Relaxed structures: Ge

One point defect at a time was put into pure Ge: Ge vacancy; H interstitial. The perfect cell has 32 atoms. Its lattice was held, and the atoms relaxed.

A neutral H interstitial in Ge (Fd-3m), 32-atom cell, relaxed in PBEsol (GPAW):
{"group": "R-3m", "cell": {"a": 16.084, "c": 9.849}, "sites": [["Ge", "6c", 0, 0, 0.3288], ["Ge", "18h", 0.0004, 0.5002, 0.376], ["Ge", "18h", 0.0839, 0.1679, 0.0384], ["Ge", "18h", 0.086, 0.1721, 0.286], ["Ge", "36i", 0.0006, 0.2507, 0.625], ["H", "3b", 0, 0, 0.5]]}
